Relaxed structures: BaSi2

In BaSi2, one Si atom in 16 (site 3 of 3) was replaced by N, P or As. All runs used one cell of 24 atoms, in which the atoms and the lattice relaxed.

N substituting for Si (site 3 of 3) in BaSi2 (Pnma), 1 in 16, spin-polarized, relaxed in PBE (VASP):
24
Lattice="0 -6.7383 0 -9.1086 0 -0.0684 -0.089 0 -11.4738" pbc="T T T"
Si -7.464 -5.054 -11.167
Ba -7.838 -1.685 -10.58
Si -3.887 -1.685 -10.408
Si -1.883 -2.901 -9.814
Si -1.883 -0.468 -9.814
Ba -4.645 -5.054 -9.251
Ba -9.145 -5.054 -8.141
Si -6.671 -2.857 -7.322
Si -6.671 -0.512 -7.322
Ba -3.277 -1.685 -6.87
N -7.774 -1.685 -6.3
Si -2.805 -5.054 -6.218
Si -6.167 -1.685 -5.303
Si -0.783 -5.054 -4.821
Ba -5.901 -5.054 -4.656
Si -2.766 -6.265 -4.131
Si -2.766 -3.842 -4.131
Ba -9.136 -1.685 -3.847
Ba -4.652 -1.685 -2.247
Si -7.36 -6.263 -1.788
Si -7.36 -3.845 -1.788
Ba -1.426 -5.054 -1.157
Si -5.37 -5.054 -1.076
Si -1.848 -1.685 -0.424

P substituting for Si (site 3 of 3) in BaSi2 (Pnma), 1 in 16, relaxed in PBE (VASP):
24
Lattice="0 -6.7197 0 -9.0783 0 -0.0061 -0.0079 0 -11.5683" pbc="T T T"
Si -7.298 -5.04 -11.166
Ba -7.693 -1.68 -10.518
Si -3.773 -1.68 -10.505
Si -1.771 -2.891 -9.872
Si -1.771 -0.469 -9.872
Ba -4.439 -5.04 -9.339
Ba -8.992 -5.04 -8.079
Si -6.333 -2.887 -7.455
Si -6.333 -0.473 -7.455
Ba -3.13 -1.68 -6.901
P -8.208 -1.68 -6.77
Si -2.778 -5.04 -6.232
Si -6.326 -1.68 -5.358
Si -0.782 -5.04 -4.81
Ba -5.927 -5.04 -4.632
Si -2.772 -6.247 -4.129
Si -2.772 -3.833 -4.129
Ba -0.126 -1.68 -3.518
Ba -4.645 -1.68 -2.23
Si -7.317 -6.247 -1.69
Si -7.317 -3.832 -1.69
Ba -1.409 -5.04 -1.113
Si -5.318 -5.04 -1.036
Si -1.805 -1.68 -0.391

As substituting for Si (site 3 of 3) in BaSi2 (Pnma), 1 in 16, relaxed in PBE (VASP):
24
Lattice="0 -6.7246 0 -9.1041 0 -0.002 -0.0026 0 -11.5774" pbc="T T T"
Si -7.304 -5.043 -11.167
Ba -7.709 -1.681 -10.514
Si -3.772 -1.681 -10.509
Si -1.768 -2.892 -9.878
Si -1.768 -0.47 -9.878
Ba -4.433 -5.043 -9.351
Ba -9.007 -5.043 -8.085
Si -6.303 -2.893 -7.455
Si -6.303 -0.469 -7.455
Ba -3.144 -1.681 -6.903
As -8.356 -1.681 -6.836
Si -2.781 -5.043 -6.238
Si -6.34 -1.681 -5.359
Si -0.787 -5.043 -4.812
Ba -5.943 -5.043 -4.635
Si -2.779 -6.251 -4.132
Si -2.779 -3.836 -4.132
Ba -0.134 -1.681 -3.49
Ba -4.659 -1.681 -2.223
Si -7.334 -6.25 -1.683
Si -7.334 -3.836 -1.683
Ba -1.403 -5.043 -1.112
Si -5.333 -5.043 -1.036
Si -1.807 -1.681 -0.386
